LaPtSb (I41md)

The starting structure is a calculated one from the Alexandria database (agm002238283).

r2SCAN: meta-GGA DFT (our DFT code), gave the structure
PBEsol: plane-wave DFT (our DFT code), relaxed for itself

Computing times, on virtual CPUs of a shared AMD EPYC server
Method | k-points | One run
r2SCAN (our DFT code) | 9×9×9 | 95 s on 1 CPU
r2SCAN (VASP) | 9×9×9 | not given
PBEsol (our DFT code) | 9×9×9 | 56 s on 1 CPU
r2SCAN+rVV10+SOC (our DFT code) | 9×9×9 | 2.9 min on 4 CPUs
MS-PBEl (VASP) | 9×9×9 | not given
HSE06 (our DFT code) | 7×7×7 | 62 s on 8 CPUs
HISS (our DFT code) | 7×7×7 | 59 s on 8 CPUs
One run is the wall time to compute the 6-atom cell from scratch, at fixed geometry with those k-points, plus any analysis of its bands, orbitals and charges, which differs between methods.

The plasma energy is the unscreened one, from the bands' slopes on the Fermi surface, which was sampled on a fine grid of its own, and not on the k-mesh. It is not the plasmon's energy, which is shifted by transitions between bands. Among metals that have been measured, Drude fits to optical data mostly come within 10% of such values for simple and noble metals. They are up to about 40% lower for transition metals and their compounds, and lower still for strongly correlated ones. The mean over directions is a root mean square, and can be far from the value in any one direction: here the values in the basal plane and along c differ by a factor of up to 1.5. Spin-orbit coupling can matter with Pt: in tests on metals with 5d elements, it lowered the plasma energy by 5% typically and 17% at most. The product ρλ of resistivity and mean free path follows from the Fermi surface alone, which was sampled on a fine grid of its own, and not on the k-mesh. It assumes one mean free path λ for all electrons, and gives neither ρ nor λ by itself. The smaller it is, the less resistivity a thin film's or wire's surfaces add. As a guide to real films it is rough: among metals that have been measured, fits to resistivity against thickness match it for some, and are larger for most, at times tenfold. The mean over directions is a harmonic one, and can be far from the value in any one direction: here the values in the basal plane and along c differ by a factor of up to 2.5. Spin-orbit coupling can matter with Pt: in tests on W and Pt, it raised ρλ by 10 to 25%.

Property | Method and value
Formation energy (eV/atom) | r2SCAN gives −1.303, PBEsol gives −1.129
Volume per atom (Å³) | r2SCAN gives 25.92, PBEsol gives 25.14
Drude plasma energy (mean over directions), in eV | r2SCAN gives 2.39, PBEsol gives 2.61
Resistivity times mean free path, ρλ (mean over directions), in 10⁻¹⁶ Ω m² | r2SCAN gives 32.0, PBEsol gives 25.9

It has no band gap in r2SCAN. It has none in HSE06 or HISS either.

A sample of this composition has been made, with a cell that fits P63mc (Du et al., 2019).

At 0 K, PBEsol finds an imaginary vibration in a supercell of 162 atoms, which may only come from too few k-points.

The crystal is tetragonal (I41md). Its primitive cell in JSON:
{"lattice_angstrom": [[0.0, -4.4003, 0.0], [-4.4003, 0.0, 0.0], [2.2002, -2.2002, -8.0332]], "species": ["Sb", "Sb", "La", "La", "Pt", "Pt"], "fractional": [[0.5862, 0.4138, 0.8275], [0.3362, 0.1638, 0.3275], [0.0005, 0.9995, 0.9991], [0.7505, 0.7495, 0.4991], [0.4228, 0.5772, 0.1544], [0.1728, 0.3272, 0.6544]]}